Relaxed structures: Mg2GaBiO6

One point defect at a time was put into Mg2GaBiO6: Ga vacancy; Bi vacancy. The perfect cell has 40 atoms. Its lattice was held, and the atoms relaxed.

Mg2GaBiO6 (R3), relaxed in r2SCAN (VASP):
{"group": "R3", "cell": {"a": 5.213, "c": 13.954}, "sites": [["Bi", "3a", 0, 0, 0.9998], ["Ga", "3a", 0, 0, 0.5014], ["Mg", "3a", 0, 0, 0.2895], ["Mg", "3a", 0, 0, 0.7916], ["O", "9b", 0.003, 0.2934, 0.398], ["O", "9b", 0.0312, 0.6781, 0.5609]]}

A neutral Ga vacancy in Mg2GaBiO6 (R3), 40-atom cell, spin-polarized, relaxed in r2SCAN (VASP):
{"group": "R3", "cell": {"a": 10.427, "c": 13.954}, "sites": [["Bi", "3a", 0, 0, 0.0004], ["Bi", "9b", 0.0039, 0.5054, 0.0049], ["Ga", "9b", 0.0009, 0.5001, 0.5022], ["Mg", "3a", 0, 0, 0.3016], ["Mg", "3a", 0, 0, 0.7914], ["Mg", "9b", 0.1637, 0.8294, 0.124], ["Mg", "9b", 0.1672, 0.8289, 0.6251], ["O", "9b", 0.0034, 0.6576, 0.8921], ["O", "9b", 0.0061, 0.1556, 0.8943], ["O", "9b", 0.011, 0.186, 0.2272], ["O", "9b", 0.0207, 0.3342, 0.7331], ["O", "9b", 0.0242, 0.8407, 0.7268], ["O", "9b", 0.1447, 0.4604, 0.2269], ["O", "9b", 0.1564, 0.1474, 0.3915], ["O", "9b", 0.1668, 0.6881, 0.732]]}

A neutral Ga vacancy in Mg2GaBiO6 (R3), 40-atom cell, spin-polarized, relaxed in PBEsol (VASP):
{"group": "R3", "cell": {"a": 10.456, "c": 13.957}, "sites": [["Bi", "3a", 0, 0, 0.0013], ["Bi", "9b", 0.0004, 0.5024, 0.0039], ["Ga", "9b", 0.0013, 0.5005, 0.5024], ["Mg", "3a", 0, 0, 0.3019], ["Mg", "3a", 0, 0, 0.7918], ["Mg", "9b", 0.1642, 0.8286, 0.1239], ["Mg", "9b", 0.1678, 0.8302, 0.6236], ["O", "9b", 0.0038, 0.6578, 0.8918], ["O", "9b", 0.0067, 0.1554, 0.8943], ["O", "9b", 0.0084, 0.1827, 0.2277], ["O", "9b", 0.0215, 0.3351, 0.734], ["O", "9b", 0.0259, 0.8413, 0.7274], ["O", "9b", 0.1444, 0.4584, 0.2271], ["O", "9b", 0.1547, 0.1495, 0.3919], ["O", "9b", 0.1658, 0.6881, 0.7317]]}

A neutral Bi vacancy in Mg2GaBiO6 (R3), 40-atom cell, spin-polarized, relaxed in r2SCAN (VASP):
{"group": "R3", "cell": {"a": 10.427, "c": 13.954}, "sites": [["Bi", "9b", 0.166, 0.8317, 0.3331], ["Ga", "3a", 0, 0, 0.5029], ["Ga", "9b", 0.1687, 0.8265, 0.8368], ["Mg", "3a", 0, 0, 0.2904], ["Mg", "3a", 0, 0, 0.8054], ["Mg", "9b", 0.1661, 0.3362, 0.1253], ["Mg", "9b", 0.1687, 0.3426, 0.6236], ["O", "9b", 0.0036, 0.6568, 0.897], ["O", "9b", 0.005, 0.1685, 0.8828], ["O", "9b", 0.0141, 0.181, 0.2258], ["O", "9b", 0.0192, 0.336, 0.7293], ["O", "9b", 0.0216, 0.8328, 0.7326], ["O", "9b", 0.1459, 0.1452, 0.3983], ["O", "9b", 0.1492, 0.6897, 0.7328], ["O", "9b", 0.1712, 0.4903, 0.2284]]}

A neutral Bi vacancy in Mg2GaBiO6 (R3), 40-atom cell, spin-polarized, relaxed in PBEsol (VASP):
{"group": "R3", "cell": {"a": 10.456, "c": 13.957}, "sites": [["Bi", "9b", 0.1654, 0.8311, 0.3331], ["Ga", "3a", 0, 0, 0.5044], ["Ga", "9b", 0.1711, 0.8257, 0.8392], ["Mg", "3a", 0, 0, 0.2909], ["Mg", "3a", 0, 0, 0.8114], ["Mg", "9b", 0.167, 0.8313, 0.1242], ["Mg", "9b", 0.1679, 0.3435, 0.6227], ["O", "9b", 0, 0.8553, 0.3984], ["O", "9b", 0.003, 0.6572, 0.8978], ["O", "9b", 0.0077, 0.1738, 0.8817], ["O", "9b", 0.0172, 0.1808, 0.2248], ["O", "9b", 0.0184, 0.3385, 0.7271], ["O", "9b", 0.0218, 0.8353, 0.7318], ["O", "9b", 0.1458, 0.6951, 0.7343], ["O", "9b", 0.1718, 0.4898, 0.228]]}
